Relaxed structures: Ge8SSe3Te4

A uniaxial stress strained Ge8SSe3Te4 along [010]. Positive strain is tensile. Indices refer to the conventional cell of the ordered crystal (Pm). The atoms and the rest of the lattice relaxed, so that the only stress is the imposed one.

Ge8SSe3Te4 (Pm), +0.8% uniaxial strain along [010], relaxed in rev-vdW-DF2 (Quantum ESPRESSO):
{"group": "Pm", "cell": {"a": 8.712, "b": 4.086, "c": 11.613, "beta": 91.32}, "sites": [["Ge", "1a", 0.2871, 0, 0.6441], ["Ge", "1a", 0.4434, 0, 0.1471], ["Ge", "1a", 0.7916, 0, 0.6264], ["Ge", "1a", 0.9617, 0, 0.135], ["Ge", "1b", 0.0692, 0.5, 0.8675], ["Ge", "1b", 0.1959, 0.5, 0.3662], ["Ge", "1b", 0.5493, 0.5, 0.8686], ["Ge", "1b", 0.6726, 0.5, 0.3712], ["S", "1a", 0.4952, 0, 0.3523], ["Se", "1a", 0.2634, 0, 0.8632], ["Se", "1a", 0.9998, 0, 0.3529], ["Se", "1b", 0.2475, 0.5, 0.1483], ["Te", "1a", 0.768, 0, 0.861], ["Te", "1b", 0.0107, 0.5, 0.6287], ["Te", "1b", 0.5046, 0.5, 0.6305], ["Te", "1b", 0.7398, 0.5, 0.1369]]}

Ge8SSe3Te4 (Pm), +1.6% uniaxial strain along [010], relaxed in rev-vdW-DF2 (Quantum ESPRESSO):
{"group": "Pm", "cell": {"a": 8.648, "b": 4.119, "c": 11.631, "beta": 91.6}, "sites": [["Ge", "1a", 0.2871, 0, 0.644], ["Ge", "1a", 0.4423, 0, 0.1476], ["Ge", "1a", 0.791, 0, 0.6271], ["Ge", "1a", 0.9608, 0, 0.1379], ["Ge", "1b", 0.0707, 0.5, 0.8665], ["Ge", "1b", 0.1965, 0.5, 0.3653], ["Ge", "1b", 0.5505, 0.5, 0.8676], ["Ge", "1b", 0.6726, 0.5, 0.3706], ["S", "1a", 0.4944, 0, 0.3525], ["Se", "1a", 0.2656, 0, 0.8628], ["Se", "1a", 0.9991, 0, 0.355], ["Se", "1b", 0.245, 0.5, 0.1475], ["Te", "1a", 0.7702, 0, 0.8615], ["Te", "1b", 0.0112, 0.5, 0.6281], ["Te", "1b", 0.5054, 0.5, 0.6294], ["Te", "1b", 0.7376, 0.5, 0.1365]]}

Ge8SSe3Te4 (Pm), +2.4% uniaxial strain along [010], relaxed in rev-vdW-DF2 (Quantum ESPRESSO):
{"group": "Pm", "cell": {"a": 8.587, "b": 4.151, "c": 11.642, "beta": 91.92}, "sites": [["Ge", "1a", 0.2877, 0, 0.644], ["Ge", "1a", 0.4408, 0, 0.1481], ["Ge", "1a", 0.791, 0, 0.6278], ["Ge", "1a", 0.959, 0, 0.1392], ["Ge", "1b", 0.0729, 0.5, 0.8656], ["Ge", "1b", 0.1963, 0.5, 0.3647], ["Ge", "1b", 0.5526, 0.5, 0.8669], ["Ge", "1b", 0.6718, 0.5, 0.3704], ["S", "1a", 0.493, 0, 0.3531], ["Se", "1a", 0.2684, 0, 0.8628], ["Se", "1a", 0.9981, 0, 0.3561], ["Se", "1b", 0.2422, 0.5, 0.1468], ["Te", "1a", 0.773, 0, 0.8622], ["Te", "1b", 0.012, 0.5, 0.6275], ["Te", "1b", 0.5066, 0.5, 0.6285], ["Te", "1b", 0.7347, 0.5, 0.1363]]}

Ge8SSe3Te4 (Pm), +2.4% uniaxial strain along [010], other dimensions held, relaxed in rev-vdW-DF2 (Quantum ESPRESSO):
{"group": "Pm", "cell": {"a": 8.79, "b": 4.151, "c": 11.573, "beta": 91.18}, "sites": [["Ge", "1a", 0.2859, 0, 0.6423], ["Ge", "1a", 0.4446, 0, 0.1468], ["Ge", "1a", 0.7912, 0, 0.6254], ["Ge", "1a", 0.9624, 0, 0.1369], ["Ge", "1b", 0.0679, 0.5, 0.8677], ["Ge", "1b", 0.1988, 0.5, 0.3655], ["Ge", "1b", 0.5481, 0.5, 0.8688], ["Ge", "1b", 0.672, 0.5, 0.3716], ["S", "1a", 0.4981, 0, 0.352], ["Se", "1a", 0.0059, 0, 0.3542], ["Se", "1a", 0.2586, 0, 0.8615], ["Se", "1b", 0.2519, 0.5, 0.148], ["Te", "1a", 0.7632, 0, 0.8606], ["Te", "1b", 0.0068, 0.5, 0.6294], ["Te", "1b", 0.5005, 0.5, 0.6312], ["Te", "1b", 0.7442, 0.5, 0.1382]]}
